Relaxed structures: VHf2NbC4

In VHf2NbC4, one C atom in 16 (next to 3 Hf, 1 Nb and 2 V) was replaced by B or Cl. All runs used one cell of 32 atoms, in which the atoms and the lattice relaxed.

VHf2NbC4 (P-1), relaxed in r2SCAN:
{"group": "P-1", "cell": {"a": 3.173, "b": 5.482, "c": 5.493, "alpha": 80.54, "beta": 73.22, "gamma": 90.0}, "sites": [["C", "2i", 0.1196, 0.3669, 0.7608], ["C", "2i", 0.3831, 0.1213, 0.234], ["Hf", "2i", 0.2496, 0.7523, 0.5008], ["Nb", "1e", 0.5, 0.5, 0], ["V", "1a", 0, 0, 0]]}

VHf2NbC4 (P-1), relaxed in PBEsol:
{"group": "P-1", "cell": {"a": 3.151, "b": 5.441, "c": 5.457, "alpha": 99.44, "beta": 106.77, "gamma": 90.0}, "sites": [["C", "2i", 0.1193, 0.3661, 0.2386], ["C", "2i", 0.3837, 0.1209, 0.7673], ["Hf", "2i", 0.249, 0.7519, 0.4982], ["Nb", "1e", 0.5, 0.5, 0], ["V", "1a", 0, 0, 0]]}

B substituting for C (next to 3 Hf, 1 Nb and 2 V) in VHf2NbC4 (P-1), 1 in 16, relaxed in r2SCAN:
32
Lattice="-5.271 -4.7669 -0.0112 -4.3178 1.5881 -5.4217 6.2225 -1.588 -5.3994" pbc="T T T"
C 0.559 -1.59 -10.165
Hf -0.943 -3.178 -9.452
C -2.455 -4.767 -8.838
C -2.453 -1.588 -8.839
Nb -3.84 -3.175 -8.128
Nb 1.432 -1.583 -8.108
C 0.04 -3.175 -7.399
C 0.045 -0.002 -7.401
Hf -1.451 -4.766 -6.751
Hf -6.705 -3.194 -6.778
Hf -1.453 -1.588 -6.753
C -2.969 -3.176 -6.075
C 2.303 -1.586 -6.065
C -2.969 -0.006 -6.075
V -4.319 -4.766 -5.411
V 0.941 -3.166 -5.411
V -4.31 -1.576 -5.427
V -4.332 1.566 -5.412
C -0.402 -4.767 -4.753
C -5.663 -3.185 -4.771
C -0.402 -1.582 -4.754
Hf -1.914 -3.179 -4.074
Hf 3.352 -1.592 -4.07
Hf -1.923 0.003 -4.078
C -3.405 -4.77 -3.442
C -3.404 -1.585 -3.439
Nb -4.8 -3.181 -2.754
Nb 0.477 -1.595 -2.709
C -0.904 -3.178 -1.993
C -0.911 -0.002 -1.993
Hf -2.386 -1.576 -1.354
B -3.967 -3.178 -0.655

B substituting for C (next to 3 Hf, 1 Nb and 2 V) in VHf2NbC4 (P-1), 1 in 16, relaxed in PBEsol:
32
Lattice="-5.2351 -4.7342 -0.0117 -4.2887 1.5769 -5.381 6.1792 -1.5767 -5.3577" pbc="T T T"
C 0.559 -1.579 -10.09
Hf -0.933 -3.154 -9.378
C -2.442 -4.734 -8.778
C -2.439 -1.577 -8.778
Nb -3.814 -3.153 -8.07
Nb 1.422 -1.574 -8.047
C 0.042 -3.153 -7.339
C 0.046 -0.002 -7.34
Hf -1.446 -4.733 -6.702
Hf -6.662 -3.174 -6.729
Hf -1.451 -1.578 -6.705
C -2.957 -3.155 -6.027
C 2.279 -1.574 -6.016
C -2.955 -0.004 -6.028
V 0.926 -3.126 -5.363
V -4.284 -1.57 -5.385
V 0.95 -0.002 -5.365
V -4.306 1.542 -5.368
C -0.392 -4.733 -4.719
C -5.62 -3.16 -4.738
C -0.392 -1.574 -4.722
Hf -1.897 -3.157 -4.04
Hf 3.334 -1.58 -4.036
Hf -1.903 0.003 -4.047
C -3.384 -4.737 -3.417
C -3.383 -1.575 -3.416
Nb -4.768 -3.159 -2.737
Nb 0.475 -1.582 -2.685
C -0.898 -3.157 -1.972
C -0.902 -0.002 -1.973
Hf -2.373 -1.563 -1.347
B -3.945 -3.156 -0.649

Cl substituting for C (next to 3 Hf, 1 Nb and 2 V) in VHf2NbC4 (P-1), 1 in 16, relaxed in r2SCAN:
32
Lattice="-5.3259 -4.7957 -0.0086 -4.3665 1.6049 -5.4884 6.2933 -1.6011 -5.4653" pbc="T T T"
C 0.533 -1.624 -10.277
Hf -0.845 -3.187 -9.442
C -2.484 -4.808 -8.97
C -2.463 -1.595 -8.954
Nb -3.856 -3.177 -8.374
Nb 1.43 -1.588 -8.106
C 0.064 -0.003 -7.521
C 0.053 -3.167 -7.422
Hf -6.615 -3.271 -6.886
Hf -1.414 -4.795 -6.815
Hf -1.525 -1.59 -6.835
C -2.996 -3.208 -6.149
C 2.343 -1.607 -6.133
C -2.998 0.022 -6.142
V -4.318 -4.651 -5.522
V -4.341 -1.679 -5.522
V 0.8 -2.858 -5.43
V -4.473 1.265 -5.349
C -5.774 -3.199 -4.87
C -0.404 -4.801 -4.796
C -0.427 -1.587 -4.819
Hf -1.95 -3.204 -4.102
Hf 3.317 -1.6 -4.117
Hf -1.983 -0.003 -4.145
C -3.418 -4.779 -3.479
C -3.417 -1.624 -3.442
Nb -4.85 -3.24 -3.027
Nb 0.49 -1.583 -2.651
C -0.921 -3.204 -2.042
C -0.9 0.011 -2.017
Hf -2.307 -1.525 -1.417
Cl -4.066 -3.208 -0.637

Cl substituting for C (next to 3 Hf, 1 Nb and 2 V) in VHf2NbC4 (P-1), 1 in 16, relaxed in PBEsol:
32
Lattice="-5.2852 -4.7597 -0.0076 -4.3301 1.5905 -5.4365 6.2444 -1.5871 -5.4166" pbc="T T T"
C 0.533 -1.617 -10.18
Hf -0.843 -3.169 -9.365
C -2.465 -4.771 -8.885
C -2.449 -1.579 -8.876
Nb -3.826 -3.158 -8.253
Nb 1.429 -1.587 -8.06
C 0.066 -3.155 -7.353
C 0.067 -0.003 -7.443
Hf -1.415 -4.758 -6.757
Hf -6.594 -3.244 -6.828
Hf -1.496 -1.58 -6.775
C -2.976 -3.179 -6.099
C 2.32 -1.59 -6.073
C -2.979 0.016 -6.084
V -4.297 -4.658 -5.466
V -4.31 -1.649 -5.471
V 0.814 -2.852 -5.373
V -4.439 1.279 -5.305
C -0.384 -4.769 -4.759
C -5.717 -3.174 -4.831
C -0.418 -1.559 -4.767
Hf -1.928 -3.177 -4.072
Hf 3.319 -1.591 -4.075
Hf -1.951 -0.001 -4.102
C -3.392 -4.746 -3.453
C -3.395 -1.606 -3.422
Nb -4.815 -3.204 -2.982
Nb 0.488 -1.567 -2.651
C -0.91 -3.18 -2.017
C -0.887 0.014 -1.991
Hf -2.302 -1.521 -1.395
Cl -4.07 -3.178 -0.618
